Computed properties of Ba3Ag4Sn2 (C2/m)

The starting structure is a calculated one from the Alexandria database (agm005604299).

The DFT code relaxed the cell in PBEsol, with the DFT code's soft PAW datasets, plane waves to 420 eV, Gaussian smearing of 0.1 eV. That geometry also served for the hybrid HSE06. A copy was also relaxed with the machine-learned potential PET-OMat-S and r2SCAN.

Computing times, on virtual CPUs of a shared AMD EPYC server
Method | k-points | One run
PBEsol | 7×7×4 | 90 s on 1 CPU
r2SCAN | 7×7×4 | 96 s on 1 CPU
HSE06 | 7×7×4 | 65 s on 8 CPUs
HISS | 7×7×4 | 68 s on 8 CPUs
PET-OMat-S | n/a | under 1 s on 1 CPU
One run is the wall time to compute the 9-atom cell from scratch, at fixed geometry with those k-points, plus any analysis of its bands, orbitals and charges, which differs between methods.

HSE06 tends to make a metal's bands too wide and its moments too large, so a GGA is often nearer to measurement. The density of states is a broadened average over interpolated bands, and can be 20% or more from the value at the Fermi level itself.

{"space_group": "C2/m (No. 12)", "abc_angstrom": [12.381, 4.802, 9.45], "angles": [90, 101.74, 90], "sites": [["Ag", "4i", 0.0549, 0, 0.3877], ["Ag", "4i", 0.719, 0, 0.056], ["Sn", "4i", 0.6043, 0, 0.2808], ["Ba", "2a", 0, 0, 0], ["Ba", "4i", 0.3285, 0, 0.3304]]}

Property | PBEsol | HSE06 | PET-OMat-S | r2SCAN
Formation energy (eV/atom) | −0.377 | n/a | −0.399 | −0.434
Volume per atom (Å³) | 30.56 | n/a | 32.51 | 32.17
Bulk modulus (GPa) | 38 | n/a | 30 | 38
Density of states at E_F (states/eV per atom) | 0.70 | 0.46 | n/a | 0.52
Shear modulus (GPa) | 12 | n/a | 11 | 12
Debye temperature from elasticity (K) | 142 | n/a | 143 | 147
Highest phonon at Γ (cm⁻¹) | 167 | n/a | 151 | 164

It has no band gap in PBEsol. It has none in HSE06 or HISS either.

At 0 K, PBEsol finds no imaginary vibration at the zone centre.